Relaxed structures: Pt3S2Se2Te2

Films of Pt3S2Se2Te2 were cut with (001), (010) or (110) faces. Each has the bulk's composition, and bare surfaces. Indices refer to the conventional cell of the ordered crystal (C2/m). The in-plane lattice was held at the bulk's, and all atoms relaxed.

The (001) surface of Pt3S2Se2Te2 (C2/m), 17.4 Å film, relaxed in PBEsol:
18
Lattice="6.4267 -0.0218 0 -1.0919 3.6055 0 0 0 28.0731" pbc="T T F"
Se 0.117 2.003 6.919
Te 3.362 2.986 7.162
Pt 2.123 0.643 7.308
S 2.528 0.765 9.583
Pt 3.389 2.995 9.865
S 5.357 1.622 10.273
Te 3.191 2.934 12.497
Pt 5.481 1.66 12.689
Se 1.219 0.369 12.861
Se 5.674 1.718 15.212
Pt 1.412 0.428 15.384
Te 2.61 2.759 15.576
S 1.536 0.465 17.8
Pt 2.412 2.699 18.208
S 4.366 1.322 18.49
Pt 4.77 1.445 20.765
Te 2.44 2.707 20.911
Se 0.35 0.106 21.154

The (010) surface of Pt3S2Se2Te2 (C2/m), 7.7 Å film, relaxed in PBEsol:
36
Lattice="8.695 0.0759 0 -2.3307 12.0664 0 0 0 18.7611" pbc="T T F"
Te 5.346 5.186 6.103
Te 1.018 6.956 6.103
S 0.432 1.545 6.482
Se 4.978 2.593 6.487
Se 1.387 9.55 6.487
S 5.932 10.598 6.482
Pt 2.574 2.142 6.685
Pt 3.79 10 6.685
Pt -1.165 6.033 7.137
Pt 0 0 8.206
Te 2.689 0.089 8.338
Te 3.676 12.053 8.338
Se 2.518 3.826 8.447
Se 3.847 8.316 8.447
Pt 4.975 4.129 8.57
Pt 1.39 8.013 8.57
S 7.278 4.534 8.774
S -0.914 7.608 8.774
S 0.252 1.575 9.987
S 6.113 10.567 9.987
Pt 2.555 1.98 10.192
Pt 3.809 10.162 10.192
Se 5.012 2.283 10.314
Se 1.352 9.859 10.314
Te 4.841 6.02 10.423
Te 1.523 6.123 10.423
Pt -1.165 6.033 10.555
Pt 0 0 11.624
Pt 4.955 3.967 12.076
Pt 1.409 8.175 12.076
Se 2.552 3.516 12.274
S 7.098 4.565 12.279
S -0.733 7.578 12.279
Se 3.812 8.626 12.274
Te 2.184 0.923 12.658
Te 4.181 11.219 12.658

The (110) surface of Pt3S2Se2Te2 (C2/m), 11.0 Å film, relaxed in PBEsol:
27
Lattice="8.695 0.0725 0 -1.1653 6.3204 0 0 0 23.0971" pbc="T T F"
S 0.261 0.827 6.766
Pt 2.477 1.261 6.972
Se 4.862 1.726 6.974
Te 4.803 5.218 7.611
Te 1.327 5.232 7.99
Pt 7.352 5.466 8.192
Se 2.4 2.446 9.117
Pt 4.825 2.963 9.162
S 7.136 3.393 9.286
Pt 2.57 0.179 10.345
Se 5.012 0.747 10.437
S -0.915 6.162 10.386
Te 4.821 4.168 11.507
Pt 7.511 4.187 11.549
Te 1.507 4.134 11.59
Se 2.481 1.235 12.66
S 7.243 2.14 12.711
Pt 4.922 1.803 12.752
S -0.809 4.91 13.811
Pt 1.503 5.34 13.935
Se 3.927 5.856 13.98
Pt 7.67 2.909 14.905
Te 5 3.071 15.107
Te 1.525 3.085 15.486
Se 2.631 0.256 16.123
Pt 5.016 0.721 16.125
S 7.232 1.155 16.331
